Relaxed structures: GeSb2Se2Te2

One point defect at a time was put into GeSb2Se2Te2: Ge-on-Se antisite; Se-on-Te antisite. The perfect cell has 28 atoms. Its lattice was held, and the atoms relaxed.

GeSb2Se2Te2 (R-3m), relaxed in r2SCAN (VASP):
{"group": "R-3m", "cell": {"a": 4.153, "c": 38.357}, "sites": [["Ge", "3a", 0, 0, 0], ["Sb", "6c", 0, 0, 0.137], ["Se", "6c", 0, 0, 0.295], ["Te", "6c", 0, 0, 0.4243]]}

GeSb2Se2Te2 (R-3m), relaxed in PBEsol (GPAW):
{"group": "R-3m", "cell": {"a": 4.091, "c": 37.901}, "sites": [["Ge", "3a", 0, 0, 0], ["Sb", "6c", 0, 0, 0.1374], ["Se", "6c", 0, 0, 0.2949], ["Te", "6c", 0, 0, 0.4236]]}

A neutral Ge-on-Se antisite in GeSb2Se2Te2 (R-3m), 28-atom cell, relaxed in r2SCAN (VASP) (doubtful: the cells may differ in a second way, such as a distortion that only some of them made, so their differences needn't come from the stated change):
{"group": "R3m", "cell": {"a": 8.307, "c": 38.357}, "sites": [["Ge", "3a", 0, 0, 0.2901], ["Ge", "3a", 0, 0, 0.9964], ["Ge", "9b", 0.01, 0.505, 0.0009], ["Sb", "3a", 0, 0, 0.1349], ["Sb", "3a", 0, 0, 0.8577], ["Sb", "9b", 0.0124, 0.5062, 0.8627], ["Sb", "9b", 0.1695, 0.339, 0.4769], ["Se", "3a", 0, 0, 0.6989], ["Se", "9b", 0.1733, 0.3466, 0.6251], ["Se", "9b", 0.1745, 0.3489, 0.0345], ["Te", "3a", 0, 0, 0.428], ["Te", "3a", 0, 0, 0.5693], ["Te", "9b", 0.0064, 0.5032, 0.4278], ["Te", "9b", 0.1717, 0.3433, 0.9137]]}

A neutral Ge-on-Se antisite in GeSb2Se2Te2 (R-3m), 28-atom cell, relaxed in PBEsol (GPAW):
{"group": "R3m", "cell": {"a": 8.182, "c": 37.901}, "sites": [["Ge", "3a", 0, 0, 0.0004], ["Ge", "3a", 0, 0, 0.7076], ["Ge", "9b", 0.167, 0.334, 0.334], ["Sb", "3a", 0, 0, 0.1411], ["Sb", "3a", 0, 0, 0.8643], ["Sb", "9b", 0.0054, 0.5027, 0.8592], ["Sb", "9b", 0.1707, 0.3415, 0.4707], ["Se", "3a", 0, 0, 0.2983], ["Se", "9b", 0.002, 0.501, 0.7059], ["Se", "9b", 0.0071, 0.5035, 0.2968], ["Te", "3a", 0, 0, 0.4265], ["Te", "3a", 0, 0, 0.5744], ["Te", "9b", 0.011, 0.5055, 0.4206], ["Te", "9b", 0.1685, 0.3369, 0.9087]]}

A neutral Se-on-Te antisite in GeSb2Se2Te2 (R-3m), 28-atom cell, relaxed in r2SCAN (VASP) (doubtful: the cells may differ in a second way, such as a distortion that only some of them made, so their differences needn't come from the stated change):
{"group": "R3m", "cell": {"a": 8.307, "c": 38.357}, "sites": [["Ge", "3a", 0, 0, 0.5023], ["Ge", "9b", 0.1685, 0.337, 0.8333], ["Sb", "3a", 0, 0, 0.3622], ["Sb", "3a", 0, 0, 0.6421], ["Sb", "9b", 0.0006, 0.5003, 0.639], ["Sb", "9b", 0.17, 0.3399, 0.6964], ["Se", "3a", 0, 0, 0.2012], ["Se", "3a", 0, 0, 0.7896], ["Se", "3a", 0, 0, 0.9352], ["Se", "9b", 0.0046, 0.5023, 0.2013], ["Se", "9b", 0.0074, 0.5037, 0.7903], ["Te", "3a", 0, 0, 0.0804], ["Te", "9b", 0.1683, 0.3367, 0.4082], ["Te", "9b", 0.1692, 0.3385, 0.2604]]}

A neutral Se-on-Te antisite in GeSb2Se2Te2 (R-3m), 28-atom cell, relaxed in PBEsol (GPAW):
{"group": "R3m", "cell": {"a": 8.182, "c": 37.901}, "sites": [["Ge", "3a", 0, 0, 0.4986], ["Ge", "9b", 0.167, 0.3339, 0.8332], ["Sb", "3a", 0, 0, 0.3627], ["Sb", "3a", 0, 0, 0.6373], ["Sb", "9b", 0.0022, 0.5011, 0.6376], ["Sb", "9b", 0.1673, 0.3346, 0.6962], ["Se", "3a", 0, 0, 0.0683], ["Se", "3a", 0, 0, 0.2059], ["Se", "3a", 0, 0, 0.7957], ["Se", "9b", 0.1667, 0.3335, 0.1287], ["Se", "9b", 0.1678, 0.3357, 0.5398], ["Te", "3a", 0, 0, 0.9228], ["Te", "9b", 0.0006, 0.5003, 0.9237], ["Te", "9b", 0.0026, 0.5013, 0.077]]}
